Relaxed structures: AlSb

Films of AlSb were cut with (001), (100), (110) or (101) faces. Each has the bulk's composition, and bare surfaces. The in-plane lattice was held at the bulk's, and all atoms relaxed.

AlSb (P42/mnm), relaxed in r2SCAN+D3(BJ):
{"group": "P4_2/mnm", "cell": {"a": 7.476, "c": 4.367}, "sites": [["Al", "4f", 0.1721, 0.1721, 0], ["Sb", "4g", 0.1864, 0.8136, 0]]}

The (001) surface of AlSb (P42/mnm), 10.9 Å film, relaxed in HSE06:
20
Lattice="7.5166 0 0 0 7.5166 0 0 0 21.737" pbc="T T F"
Sb 6.044 1.473 6.277
Sb 1.473 6.044 6.277
Al 1.014 1.014 6.99
Al 6.503 6.503 6.99
Al 5.132 2.384 8.603
Al 2.384 5.132 8.603
Sb 2.42 2.42 8.7
Sb 5.097 5.097 8.7
Al 1.308 1.308 10.868
Sb 6.126 1.39 10.868
Sb 1.39 6.126 10.868
Al 6.209 6.209 10.868
Sb 2.42 2.42 13.037
Sb 5.097 5.097 13.037
Al 5.132 2.384 13.134
Al 2.384 5.132 13.134
Al 1.014 1.014 14.746
Al 6.503 6.503 14.746
Sb 6.044 1.473 15.46
Sb 1.473 6.044 15.46

The (001) surface of AlSb (P42/mnm), 10.9 Å film, relaxed in PBEsol:
20
Lattice="7.4989 0 0 0 7.4989 0 0 0 21.737" pbc="T T F"
Sb 6.022 1.477 6.273
Sb 1.477 6.022 6.273
Al 1.005 1.005 7.011
Al 6.494 6.494 7.011
Al 5.126 2.373 8.604
Al 2.373 5.126 8.604
Sb 2.418 2.418 8.707
Sb 5.081 5.081 8.707
Al 1.303 1.303 10.868
Sb 6.11 1.389 10.868
Sb 1.389 6.11 10.868
Al 6.195 6.195 10.868
Sb 2.418 2.418 13.03
Sb 5.081 5.081 13.03
Al 5.126 2.373 13.133
Al 2.373 5.126 13.133
Al 1.005 1.005 14.726
Al 6.494 6.494 14.726
Sb 6.022 1.477 15.464
Sb 1.477 6.022 15.464

The (001) surface of AlSb (P42/mnm), 10.9 Å film, relaxed in r2SCAN:
20
Lattice="7.5198 0 0 0 7.5198 0 0 0 21.737" pbc="T T F"
Sb 6.038 1.482 6.269
Sb 1.482 6.038 6.269
Al 1.007 1.007 6.973
Al 6.513 6.513 6.973
Al 5.128 2.392 8.601
Al 2.392 5.128 8.601
Sb 2.412 2.412 8.691
Sb 5.108 5.108 8.691
Al 1.305 1.305 10.868
Sb 6.123 1.397 10.868
Sb 1.397 6.123 10.868
Al 6.214 6.214 10.868
Sb 2.412 2.412 13.046
Sb 5.108 5.108 13.046
Al 5.128 2.392 13.136
Al 2.392 5.128 13.136
Al 1.007 1.007 14.764
Al 6.513 6.513 14.764
Sb 6.038 1.482 15.468
Sb 1.482 6.038 15.468

The (001) surface of AlSb (P42/mnm), 10.9 Å film, relaxed in r2SCAN+D3(BJ):
20
Lattice="7.4763 0 0 0 7.4763 0 0 0 21.737" pbc="T T F"
Sb 5.994 1.482 6.267
Sb 1.482 5.994 6.267
Al 1.003 1.003 6.969
Al 6.473 6.473 6.969
Al 5.1 2.377 8.603
Al 2.377 5.1 8.603
Sb 2.394 2.394 8.698
Sb 5.082 5.082 8.698
Al 1.296 1.296 10.868
Sb 6.083 1.393 10.868
Sb 1.393 6.083 10.868
Al 6.18 6.18 10.868
Sb 2.394 2.394 13.039
Sb 5.082 5.082 13.039
Al 5.1 2.377 13.134
Al 2.377 5.1 13.134
Al 1.003 1.003 14.768
Al 6.473 6.473 14.768
Sb 5.994 1.482 15.47
Sb 1.482 5.994 15.47

The (100) surface of AlSb (P42/mnm), 11.2 Å film, relaxed in HSE06:
12
Lattice="7.5166 0 0 0 4.3737 0 0 0 21.6651" pbc="T T F"
Sb 2.462 2.187 6.896
Sb 6.332 0 7.278
Al 4.887 2.187 7.848
Al 1.454 0 8.005
Al 6.142 0 9.979
Sb 1.173 0 10.766
Sb 4.932 2.187 10.899
Al 2.384 2.187 11.686
Al 5.212 2.187 13.66
Al 1.129 0 13.817
Sb 2.573 2.187 14.388
Sb 6.22 0 14.769

The (100) surface of AlSb (P42/mnm), 11.2 Å film, relaxed in r2SCAN:
12
Lattice="7.5198 0 0 0 4.3818 0 0 0 21.6651" pbc="T T F"
Sb 2.451 2.191 6.903
Sb 6.292 0 7.263
Al 4.862 2.191 7.913
Al 1.412 0 7.973
Al 6.204 0 9.97
Sb 1.238 0 10.768
Sb 4.998 2.191 10.897
Al 2.444 2.191 11.695
Al 5.171 2.191 13.692
Al 1.103 0 13.753
Sb 2.532 2.191 14.402
Sb 6.211 0 14.762

The (100) surface of AlSb (P42/mnm), 11.2 Å film, relaxed in r2SCAN+D3(BJ):
12
Lattice="7.4763 0 0 0 4.3669 0 0 0 21.6651" pbc="T T F"
Sb 2.434 2.183 6.917
Sb 6.253 0 7.263
Al 4.834 2.183 7.935
Al 1.402 0 7.988
Al 6.17 0 9.964
Sb 1.235 0 10.771
Sb 4.973 2.183 10.894
Al 2.432 2.183 11.701
Al 1.096 0 13.73
Al 5.14 2.183 13.677
Sb 2.515 2.183 14.402
Sb 6.172 0 14.748

The (110) surface of AlSb (P42/mnm), 13.3 Å film, relaxed in HSE06:
20
Lattice="4.3737 0 0 0 10.6301 0 0 0 23.6053" pbc="T T F"
Sb 0 3.312 6.322
Sb 0 7.318 6.322
Al 2.187 2.244 7.25
Al 2.187 8.386 7.25
Al 0 5.315 8.13
Sb 2.187 0 8.615
Sb 2.187 5.315 9.742
Al 0 0 10.085
Sb 0 2.042 11.803
Al 2.187 3.55 11.803
Al 2.187 7.08 11.803
Sb 0 8.588 11.803
Al 0 0 13.52
Sb 2.187 5.315 13.864
Sb 2.187 0 14.991
Al 0 5.315 15.475
Al 2.187 2.244 16.356
Al 2.187 8.386 16.356
Sb 0 3.312 17.284
Sb 0 7.318 17.284

The (110) surface of AlSb (P42/mnm), 13.3 Å film, relaxed in PBEsol:
20
Lattice="4.3683 0 0 0 10.605 0 0 0 23.6053" pbc="T T F"
Sb 0 3.295 6.338
Sb 0 7.31 6.338
Al 2.184 2.28 7.337
Al 2.184 8.325 7.337
Al 0 5.303 8.124
Sb 2.184 0 8.643
Sb 2.184 5.303 9.729
Al 0 0 10.109
Sb 0 2.057 11.803
Al 2.184 3.556 11.803
Al 2.184 7.049 11.803
Sb 0 8.548 11.803
Al 0 0 13.497
Sb 2.184 5.303 13.877
Sb 2.184 0 14.963
Al 0 5.303 15.481
Al 2.184 2.28 16.268
Al 2.184 8.325 16.268
Sb 0 3.295 17.267
Sb 0 7.31 17.267

The (110) surface of AlSb (P42/mnm), 13.3 Å film, relaxed in r2SCAN:
20
Lattice="4.3818 0 0 0 10.6346 0 0 0 23.6053" pbc="T T F"
Sb 0 3.303 6.321
Sb 0 7.332 6.321
Al 2.191 2.241 7.25
Al 2.191 8.393 7.25
Al 0 5.317 8.121
Sb 2.191 0 8.619
Sb 2.191 5.317 9.735
Al 0 0 10.09
Sb 0 2.05 11.803
Al 2.191 3.557 11.803
Al 2.191 7.078 11.803
Sb 0 8.584 11.803
Al 0 0 13.515
Sb 2.191 5.317 13.871
Sb 2.191 0 14.986
Al 0 5.317 15.484
Al 2.191 2.241 16.355
Al 2.191 8.393 16.355
Sb 0 3.303 17.284
Sb 0 7.332 17.284

The (110) surface of AlSb (P42/mnm), 13.3 Å film, relaxed in r2SCAN+D3(BJ):
20
Lattice="4.3669 0 0 0 10.5731 0 0 0 23.6053" pbc="T T F"
Sb 0 3.277 6.328
Sb 0 7.296 6.328
Al 2.183 2.231 7.275
Al 2.183 8.342 7.275
Al 0 5.287 8.124
Sb 2.183 0 8.645
Sb 2.183 5.287 9.733
Al 0 0 10.106
Sb 0 2.05 11.803
Al 2.183 3.543 11.803
Al 2.183 7.03 11.803
Sb 0 8.523 11.803
Al 0 0 13.499
Sb 2.183 5.287 13.872
Sb 2.183 0 14.961
Al 0 5.287 15.481
Al 2.183 2.231 16.331
Al 2.183 8.342 16.331
Sb 0 3.277 17.277
Sb 0 7.296 17.277

The (101) surface of AlSb (P42/mnm), 11.3 Å film, relaxed in HSE06:
24
Lattice="7.5166 0 0 0 8.6965 0 0 0 21.9512" pbc="T T F"
Sb 5.256 0.986 6.177
Sb 6.019 5.335 6.177
Al 2.86 0.945 7.105
Al 0.898 5.293 7.105
Al 5.24 3.254 7.678
Al 6.035 7.602 7.678
Sb 2.514 3.412 8.011
Sb 1.245 7.76 8.011
Sb 6.208 3.041 10.167
Sb 5.067 7.389 10.167
Al 1.367 3.212 10.435
Al 2.391 7.56 10.435
Al 5.125 1.019 11.516
Al 6.15 5.367 11.516
Sb 2.45 1.19 11.784
Sb 1.309 5.539 11.784
Sb 6.272 0.819 13.94
Sb 5.003 5.168 13.94
Al 1.481 0.977 14.273
Al 2.277 5.325 14.273
Al 6.618 3.286 14.846
Al 4.657 7.634 14.846
Sb 1.498 3.245 15.774
Sb 2.261 7.593 15.774

The (101) surface of AlSb (P42/mnm), 11.3 Å film, relaxed in PBEsol:
24
Lattice="7.4989 0 0 0 8.6785 0 0 0 21.9512" pbc="T T F"
Sb 5.262 0.982 6.164
Sb 5.986 5.321 6.164
Al 2.879 0.924 7.138
Al 0.87 5.264 7.138
Al 5.236 3.24 7.676
Al 6.013 7.579 7.676
Sb 2.517 3.398 8.023
Sb 1.232 7.737 8.023
Sb 6.199 3.024 10.158
Sb 5.049 7.363 10.158
Al 1.369 3.215 10.442
Al 2.38 7.555 10.442
Al 5.119 1.007 11.509
Al 6.13 5.346 11.509
Sb 2.449 1.198 11.793
Sb 1.3 5.537 11.793
Sb 6.267 0.825 13.928
Sb 4.982 5.164 13.928
Al 1.486 0.982 14.275
Al 2.263 5.321 14.275
Al 6.628 3.298 14.813
Al 4.62 7.637 14.813
Sb 1.513 3.24 15.787
Sb 2.237 7.579 15.787

The (101) surface of AlSb (P42/mnm), 11.3 Å film, relaxed in r2SCAN:
24
Lattice="7.5198 0 0 0 8.7034 0 0 0 21.9512" pbc="T T F"
Sb 5.259 0.989 6.174
Sb 6.021 5.34 6.174
Al 2.86 0.982 7.094
Al 0.9 5.334 7.094
Al 5.242 3.257 7.676
Al 6.038 7.608 7.676
Sb 2.513 3.447 8.005
Sb 1.247 7.799 8.005
Sb 6.214 3.028 10.165
Sb 5.066 7.38 10.165
Al 1.371 3.228 10.433
Al 2.389 7.58 10.433
Al 5.131 1.006 11.518
Al 6.149 5.358 11.518
Sb 2.454 1.206 11.786
Sb 1.306 5.558 11.786
Sb 6.273 0.788 13.947
Sb 5.007 5.139 13.947
Al 1.482 0.978 14.275
Al 2.278 5.329 14.275
Al 6.62 3.252 14.857
Al 4.66 7.604 14.857
Sb 1.499 3.246 15.778
Sb 2.261 7.597 15.778

The (101) surface of AlSb (P42/mnm), 11.3 Å film, relaxed in r2SCAN+D3(BJ):
24
Lattice="7.4763 0 0 0 8.6582 0 0 0 21.9512" pbc="T T F"
Sb 5.226 0.991 6.163
Sb 5.988 5.32 6.163
Al 2.839 1.003 7.108
Al 0.899 5.332 7.108
Al 5.227 3.246 7.673
Al 5.988 7.575 7.673
Sb 2.513 3.46 8.03
Sb 1.226 7.789 8.03
Sb 6.192 2.998 10.153
Sb 5.022 7.327 10.153
Al 1.376 3.226 10.447
Al 2.362 7.555 10.447
Al 5.115 0.987 11.505
Al 6.1 5.316 11.505
Sb 2.454 1.214 11.799
Sb 1.284 5.543 11.799
Sb 6.251 0.753 13.922
Sb 4.964 5.082 13.922
Al 1.489 0.967 14.278
Al 2.25 5.296 14.278
Al 6.577 3.21 14.844
Al 4.637 7.539 14.844
Sb 1.488 3.221 15.788
Sb 2.25 7.55 15.788
